Crystal record: Cd2Hg2SSe3 (P3m1)

The starting structure is that of CdSe (P6_3mc), with 1/4 of the Se replaced by S and 1/2 of the Cd replaced by Hg in one ordered arrangement.

How was it computed?
We optimised the atoms and lattice with plane-wave PBEsol in VASP, keeping the symmetry. We then ran the hybrid HSE06 (VASP) on the result. For comparison we relaxed it with the machine-learned potential PET-MAD-S 1.6.

Computing times, on virtual CPUs of a shared Intel Xeon server
Method | k-points | One run
PBEsol (VASP) | 7×7×2 | 90 s on 1 CPU
MVS (VASP) | 7×7×2 | 7.6 min on 1 CPU
r2SCAN (VASP) | 7×7×2 | 3.6 min on 2 CPUs
ωB97X (VASP) | 4×4×1 | 2.7 min on 2 CPUs
HSE06 (VASP) | 4×4×1 | 3.4 min on 2 CPUs
PET-MAD-S 1.6 | n/a | under 1 s on 1 CPU
One run is the wall time to compute the 8-atom cell from scratch, at fixed geometry with those k-points, plus any analysis of its bands, orbitals and charges, which differs between methods.

Spin-orbit coupling is left out of the properties listed below, though the crystal holds Hg. The formation energy's elemental references include the S8 molecule.

What does the calculation predict?
Property | Method and value
Band gap (eV) | PBEsol gives 0.00, HSE06 gives 0.63
Formation energy (eV/atom) | PBEsol gives −0.369, PET-MAD-S 1.6 gives −0.503
Volume per atom (Å³) | PBEsol gives 27.76, PET-MAD-S 1.6 gives 28.41
Bulk modulus (GPa) | PBEsol gives 53, PET-MAD-S 1.6 gives 49

It has no band gap in PBEsol. ωB97X typically makes a semiconductor's gap 4.2 eV too wide. The hybrid ωB97X in the program VASP disagrees on the band gap, giving 4.72 eV. MVS in the program VASP disagrees on the band gap, giving 1.09 eV.

What is known of its stability?
At 0 K, PBEsol finds no imaginary vibration at the zone centre.

Where are the atoms?
The crystal is trigonal (P3m1). Its primitive cell in extended XYZ format, in Å:
8
Lattice="4.2833 0 0 -2.1417 3.7095 0 0 0 13.9753" pbc="T T T"
S 0 2.473 9.625
Se 2.142 1.236 6.196
Se 0 2.473 2.604
Se 2.142 1.236 13.044
Cd 0 2.473 7.09
Cd 0 2.473 13.932
Hg 2.142 1.236 3.543
Hg 2.142 1.236 10.373